Relaxed structures: Ir2CoGe4

Films of Ir2CoGe4 were cut with (001) or (110) faces. Each has the bulk's composition, and bare surfaces. Indices refer to the conventional cell of the ordered crystal (C2/m). The in-plane lattice was held at the bulk's, and all atoms relaxed.

Ir2CoGe4 (C2/m), relaxed in r2SCAN:
{"group": "C2/m", "cell": {"a": 11.826, "b": 3.475, "c": 6.164, "beta": 115.71}, "sites": [["Co", "2a", 0, 0, 0], ["Ge", "4i", 0.0892, 0.5, 0.2812], ["Ge", "4i", 0.1502, 0, 0.8455], ["Ir", "4i", 0.2449, 0.5, 0.6943]]}

Ir2CoGe4 (C2/m), relaxed in PBEsol:
{"group": "C2/m", "cell": {"a": 11.785, "b": 3.445, "c": 6.145, "beta": 115.54}, "sites": [["Co", "2a", 0, 0, 0], ["Ge", "4i", 0.0872, 0.5, 0.2815], ["Ge", "4i", 0.1501, 0, 0.8464], ["Ir", "4i", 0.2456, 0.5, 0.6929]]}

The (001) surface of Ir2CoGe4 (C2/m), 11.1 Å film, relaxed in r2SCAN:
14
Lattice="3.4769 0 0 -1.7385 5.9116 0 0 0 21.9502" pbc="T T F"
Ir 0 4.799 6.669
Ge 1.738 3.104 6.777
Ge 0 0.532 7.257
Co 0 2.648 8.273
Ge 0 4.838 9.127
Ge 1.738 2.372 9.81
Ir 0 0.469 9.863
Ir 1.738 1.593 12.088
Ge 1.738 5.602 12.14
Ge 0 3.135 12.823
Co 0 5.326 13.677
Ge 1.738 1.531 14.694
Ge 1.738 4.87 15.174
Ir 0 3.175 15.281

The (001) surface of Ir2CoGe4 (C2/m), 11.1 Å film, relaxed in PBEsol:
14
Lattice="3.4453 0 0 -1.7227 5.8924 0 0 0 21.9502" pbc="T T F"
Ir 0 4.791 6.673
Ge 1.723 3.071 6.758
Ge 0 0.547 7.267
Co 0 2.653 8.287
Ge 0 4.83 9.128
Ge 1.723 2.408 9.825
Ir 0 0.49 9.871
Ir 1.723 1.566 12.079
Ge 1.723 5.54 12.125
Ge 0 3.118 12.822
Co 0 5.295 13.663
Ge 1.723 1.509 14.683
Ge 1.723 4.877 15.192
Ir 0 3.157 15.277

The (110) surface of Ir2CoGe4 (C2/m), 9.8 Å film, relaxed in r2SCAN:
21
Lattice="6.1629 -0.01 0 -2.5569 5.6064 0 0 0 22.2608" pbc="T T F"
Ge 1.525 0.294 6.613
Ir 3.095 1.945 7.28
Ge -0.894 2.978 7.479
Co 3.736 4.578 7.852
Ge 4.482 0.324 8.311
Ir 0.622 1.583 8.595
Ge 2.298 3.215 9.194
Ge -1.275 4.944 9.812
Ir 3.055 0.896 10.238
Ge -0.811 1.927 10.619
Co 3.609 3.467 11.13
Ge 1.867 5.018 11.642
Ir 0.558 0.443 12.023
Ge 2.331 2.001 12.449
Ge -1.242 3.73 13.067
Ir 0.434 5.362 13.666
Ge 5.294 1.005 13.95
Co 3.483 2.357 14.409
Ge 1.95 3.967 14.781
Ir -2.039 5 14.981
Ge 2.088 1.045 15.648

The (110) surface of Ir2CoGe4 (C2/m), 9.8 Å film, relaxed in PBEsol:
21
Lattice="6.1451 0 0 -2.5405 5.5888 0 0 0 22.2608" pbc="T T F"
Ge 1.523 0.271 6.656
Ir 3.066 1.934 7.36
Ge -0.889 2.923 7.518
Co 3.719 4.536 7.863
Ge 4.471 0.294 8.326
Ir 0.624 1.538 8.669
Ge 2.253 3.234 9.243
Ge -1.246 4.884 9.81
Ir 3.029 0.9 10.246
Ge -0.833 1.92 10.636
Co 3.605 3.465 11.13
Ge 1.897 5.01 11.625
Ir 0.576 0.44 12.014
Ge 2.311 2.046 12.451
Ge -1.188 3.695 13.018
Ir 0.441 5.392 13.591
Ge 5.279 1.047 13.934
Co 3.49 2.394 14.398
Ge 1.953 4.007 14.743
Ir -2.002 4.996 14.901
Ge 2.082 1.07 15.605
